Relaxed structures: TiNi3Al2

Films of TiNi3Al2 with (11-20) faces were cut to different thicknesses. Each has the bulk's composition, and bare surfaces. Indices refer to the conventional cell of the ordered crystal (P-3m1). On the cubic axes of the simpler crystal in which Al and Ti aren't told apart, (11-20) is of the type {110}. The in-plane lattice was held at the bulk's, and all atoms relaxed.

The (11-20) surface of TiNi3Al2 (P-3m1), 4.1 Å film, relaxed in PBEsol (VASP):
12
Lattice="5.0211 0 0 0 7.0921 0 0 0 15.0473" pbc="T T F"
Al 4.236 1.209 6.448
Ti 2.511 3.546 6.449
Al 0.785 5.883 6.448
Ni 0 3.546 6.619
Ni 1.733 1.114 6.668
Ni 3.288 5.978 6.668
Ni 0 0 8.428
Ni 3.288 2.432 8.379
Ni 1.733 4.66 8.379
Ti 2.511 0 8.599
Al 0.785 2.337 8.599
Al 4.236 4.755 8.599

The (11-20) surface of TiNi3Al2 (P-3m1), 6.1 Å film, relaxed in PBEsol (VASP):
18
Lattice="5.0211 0 0 0 7.0921 0 0 0 17.0946" pbc="T T F"
Ti 2.511 3.546 6.418
Al 4.195 1.195 6.489
Al 0.826 5.897 6.489
Ni 1.672 1.194 6.648
Ni 0 3.546 6.61
Ni 3.349 5.898 6.648
Ni 0 0 8.547
Ti 2.511 0 8.547
Al 0.774 2.36 8.547
Ni 3.237 2.455 8.547
Ni 1.784 4.637 8.547
Al 4.247 4.732 8.547
Ni 1.672 1.194 10.447
Ni 3.349 5.898 10.447
Ni 0 3.546 10.485
Al 4.195 1.195 10.605
Al 0.826 5.897 10.605
Ti 2.511 3.546 10.676

The (11-20) surface of TiNi3Al2 (P-3m1), 8.2 Å film, relaxed in PBEsol (VASP):
24
Lattice="5.0211 0 0 0 7.0921 0 0 0 19.1419" pbc="T T F"
Ti 2.511 3.546 6.425
Al 4.225 1.199 6.472
Al 0.796 5.893 6.472
Ni 1.694 1.186 6.635
Ni 3.327 5.906 6.635
Ni 0 3.546 6.651
Ti 2.511 0 8.521
Ni 3.296 2.413 8.518
Ni 1.725 4.679 8.518
Ni 0 0 8.557
Al 0.814 2.357 8.577
Al 4.207 4.735 8.577
Ni 1.725 1.133 10.624
Al 4.207 1.189 10.564
Ni 0 3.546 10.585
Ti 2.511 3.546 10.621
Al 0.814 5.903 10.564
Ni 3.296 5.959 10.624
Ni 0 0 12.491
Ni 3.327 2.36 12.507
Ni 1.694 4.732 12.507
Ti 2.511 0 12.716
Al 0.796 2.347 12.669
Al 4.225 4.745 12.669
